Relaxed structures: NiAl

In NiAl, a fraction x of the Ni atoms was replaced by Co. Every composition used one cell of 8 atoms with 4 of these sites, and the atoms and the lattice relaxed.

CoNi3Al4 (Im-3m), spin-polarized, relaxed in PBEsol (VASP):
{"group": "Im-3m", "cell": {"a": 5.71}, "sites": [["Al", "8c", 0.25, 0.25, 0.25], ["Co", "2a", 0, 0, 0], ["Ni", "6b", 0, 0, 0.5]]}

CoNiAl2 (P4/mmm), spin-polarized, relaxed in PBEsol (VASP):
{"group": "P4/mmm", "cell": {"a": 4.04, "c": 2.822}, "sites": [["Al", "2e", 0, 0.5, 0.5], ["Co", "1c", 0.5, 0.5, 0], ["Ni", "1a", 0, 0, 0]]}
